Relaxed structures: ScIn3S6

Films of ScIn3S6 with (010) faces were cut to different thicknesses. Each has the bulk's composition, and bare surfaces. Indices refer to the conventional cell of the ordered crystal (P21/m). The in-plane lattice was held at the bulk's, and all atoms relaxed.

ScIn3S6 (P21/m), relaxed in r2SCAN+D3(BJ)-ATM:
{"group": "P2_1/m", "cell": {"a": 10.632, "b": 3.782, "c": 11.054, "beta": 111.29}, "sites": [["In", "2e", 0.0155, 0.25, 0.2976], ["In", "2e", 0.3342, 0.75, 0.4307], ["In", "2e", 0.4094, 0.25, 0.8334], ["S", "2e", 0.0386, 0.25, 0.9063], ["S", "2e", 0.1072, 0.75, 0.4556], ["S", "2e", 0.2325, 0.25, 0.2448], ["S", "2e", 0.2392, 0.75, 0.8043], ["S", "2e", 0.4031, 0.25, 0.0708], ["S", "2e", 0.4357, 0.25, 0.6032], ["Sc", "2e", 0.1918, 0.75, 0.0443]]}

The (010) surface of ScIn3S6 (P21/m), 3.8 Å film, relaxed in HSE06:
20
Lattice="11.1112 -0.0168 0 -3.8349 9.8957 0 0 0 14.8842" pbc="T T F"
S 1.998 2.021 5.923
S 6.492 9.551 5.928
S -1.26 3.981 6.017
S 2.747 8.381 6.216
S -1.275 7.963 6.376
S 5.361 4.682 6.553
Sc -0.253 1.736 7.092
In 3.459 3.292 7.442
In 7.727 4.028 7.45
In -0.451 5.851 7.434
In 3.818 6.587 7.442
In 4.396 9.677 7.377
In 2.881 0.202 7.507
Sc 7.529 8.143 7.792
S 1.915 5.197 8.331
S 8.551 1.916 8.509
S 4.53 1.497 8.668
S 8.536 5.898 8.867
S 0.784 0.328 8.956
S 5.278 7.858 8.961

The (010) surface of ScIn3S6 (P21/m), 3.8 Å film, relaxed in PBEsol:
20
Lattice="10.9824 0.0001 0 -3.7753 9.8778 0 0 0 14.8842" pbc="T T F"
S 1.942 2.022 5.86
S 6.406 9.544 5.949
S -1.242 3.956 6.006
S -1.282 7.92 6.312
S 2.661 8.405 6.354
S 5.307 4.723 6.53
Sc -0.257 1.724 7.095
In 2.854 0.19 7.408
In 3.416 3.288 7.377
In -0.434 5.834 7.425
In 7.641 4.044 7.459
In 3.791 6.59 7.507
In 4.353 9.688 7.476
Sc 7.464 8.154 7.789
S 1.9 5.155 8.354
S 4.546 1.473 8.53
S 8.489 1.958 8.572
S 0.801 0.334 8.935
S 8.449 5.922 8.878
S 5.265 7.856 9.024

The (010) surface of ScIn3S6 (P21/m), 3.8 Å film, relaxed in r2SCAN:
20
Lattice="11.1269 -0.0308 0 -3.8527 9.9415 0 0 0 14.8842" pbc="T T F"
S 1.979 2.024 5.867
S -1.277 3.986 6.009
S 6.437 9.58 5.955
S -1.314 7.976 6.323
S 2.678 8.43 6.352
S 5.374 4.742 6.571
Sc -0.254 1.74 7.086
In 2.905 0.185 7.418
In 3.467 3.296 7.369
In -0.464 5.876 7.413
In 7.738 4.035 7.471
In 3.807 6.615 7.515
In 4.369 9.726 7.466
Sc 7.528 8.17 7.798
S 1.9 5.169 8.313
S 4.597 1.481 8.533
S 8.588 1.935 8.561
S 0.837 0.331 8.93
S 8.551 5.925 8.875
S 5.295 7.887 9.018

The (010) surface of ScIn3S6 (P21/m), 3.8 Å film, relaxed in r2SCAN+D3(BJ)-ATM:
20
Lattice="11.0536 -0.0339 0 -3.8302 9.9183 0 0 0 14.8842" pbc="T T F"
S 1.967 2.011 5.836
S -1.277 3.971 6.001
S 6.363 9.551 5.968
S -1.319 7.94 6.295
S 2.612 8.417 6.414
S 5.344 4.758 6.563
Sc -0.252 1.737 7.084
In 3.454 3.283 7.335
In 2.909 0.17 7.377
In -0.458 5.859 7.406
In 7.682 4.026 7.478
In 3.77 6.601 7.549
In 4.315 9.714 7.507
Sc 7.475 8.147 7.8
S 1.88 5.126 8.321
S 4.611 1.468 8.471
S 8.542 1.944 8.589
S 0.86 0.334 8.916
S 8.5 5.913 8.883
S 5.257 7.873 9.048

The (010) surface of ScIn3S6 (P21/m), 5.7 Å film, relaxed in HSE06:
30
Lattice="11.1112 -0.0168 0 -3.8349 9.8957 0 0 0 16.7684" pbc="T T F"
S -2.475 8.75 5.063
S 6.316 6.042 5.325
S 4.241 2.003 6
In 2.816 0.115 6.424
S 8.61 0.189 6.635
S -0.732 4.075 6.647
In 4.195 5.741 6.561
S 2.109 7.036 6.575
In 8.162 5.102 6.727
Sc 6.852 8.539 6.695
S 0.558 0.438 8.384
Sc 9.463 1.824 8.384
In 4.841 2.097 8.384
S 7.192 3.318 8.384
S 3.306 4.257 8.384
In 0.782 5.467 8.384
S -2.531 7.007 8.384
S 5.344 7.22 8.384
In 3.276 8.713 8.384
S 0.402 9.265 8.384
In 8.162 5.102 10.041
S 8.61 0.189 10.133
S -0.732 4.075 10.121
Sc 6.852 8.539 10.073
In 4.195 5.741 10.208
S 2.109 7.036 10.193
In 2.816 0.115 10.345
S 4.241 2.003 10.768
S 6.316 6.042 11.444
S -2.475 8.75 11.705

The (010) surface of ScIn3S6 (P21/m), 5.7 Å film, relaxed in PBEsol:
30
Lattice="10.9824 0.0001 0 -3.7753 9.8778 0 0 0 16.7684" pbc="T T F"
S -2.418 8.661 5.069
S 6.269 6.09 5.323
S 4.143 1.995 6.017
In 2.727 0.099 6.482
S 8.549 0.216 6.644
S -0.699 4.055 6.648
In 4.146 5.754 6.566
S 2.068 7.072 6.569
In 8.085 5.122 6.735
Sc 6.803 8.51 6.709
S 0.606 0.443 8.384
Sc 9.365 1.844 8.384
In 4.776 2.1 8.384
S 7.109 3.329 8.384
S 3.255 4.26 8.384
In 0.763 5.503 8.384
S -2.452 7.022 8.384
S 5.304 7.222 8.384
In 3.233 8.734 8.384
S 0.428 9.183 8.384
In 8.085 5.122 10.034
S 8.549 0.216 10.125
S -0.699 4.055 10.12
Sc 6.803 8.51 10.059
In 4.146 5.754 10.203
S 2.068 7.072 10.199
In 2.727 0.099 10.286
S 4.143 1.995 10.752
S 6.269 6.09 11.445
S -2.418 8.661 11.7

The (010) surface of ScIn3S6 (P21/m), 5.7 Å film, relaxed in r2SCAN:
30
Lattice="11.1269 -0.0308 0 -3.8527 9.9415 0 0 0 16.7684" pbc="T T F"
S -2.481 8.778 5.063
S 6.32 6.06 5.32
S 4.232 2.015 5.991
In 2.8 0.126 6.44
S 8.64 0.181 6.63
S -0.733 4.091 6.635
In 4.188 5.751 6.559
S 2.098 7.067 6.558
In 8.173 5.11 6.721
Sc 6.856 8.554 6.693
S 0.584 0.446 8.384
Sc 9.478 1.813 8.384
In 4.843 2.111 8.384
S 7.196 3.32 8.384
S 3.286 4.259 8.384
In 0.766 5.499 8.384
S -2.533 7.038 8.384
S 5.329 7.245 8.384
In 3.253 8.744 8.384
S 0.406 9.31 8.384
In 8.173 5.11 10.048
S 8.64 0.181 10.139
S -0.733 4.091 10.133
Sc 6.856 8.554 10.075
In 4.188 5.751 10.209
S 2.098 7.067 10.21
In 2.8 0.126 10.328
S 4.232 2.015 10.778
S 6.32 6.06 11.448
S -2.481 8.778 11.705

The (010) surface of ScIn3S6 (P21/m), 5.7 Å film, relaxed in r2SCAN+D3(BJ)-ATM:
30
Lattice="11.0536 -0.0339 0 -3.8302 9.9183 0 0 0 16.7684" pbc="T T F"
S -2.45 8.738 5.072
S 6.272 6.04 5.323
S 4.202 2.045 5.982
In 2.778 0.153 6.436
S 8.585 0.175 6.631
S -0.723 4.056 6.635
In 4.139 5.721 6.558
S 2.064 7.054 6.559
In 8.122 5.091 6.719
Sc 6.81 8.52 6.695
S 0.603 0.45 8.384
Sc 9.424 1.812 8.384
In 4.812 2.111 8.384
S 7.145 3.31 8.384
S 3.228 4.24 8.384
In 0.745 5.481 8.384
S -2.487 7.01 8.384
S 5.296 7.206 8.384
In 3.223 8.723 8.384
S 0.425 9.335 8.384
In 8.122 5.091 10.05
S 8.585 0.175 10.137
S -0.723 4.056 10.133
Sc 6.81 8.52 10.073
In 4.139 5.721 10.21
S 2.064 7.054 10.21
In 2.778 0.153 10.332
S 4.202 2.045 10.786
S 6.272 6.04 11.445
S -2.45 8.738 11.696
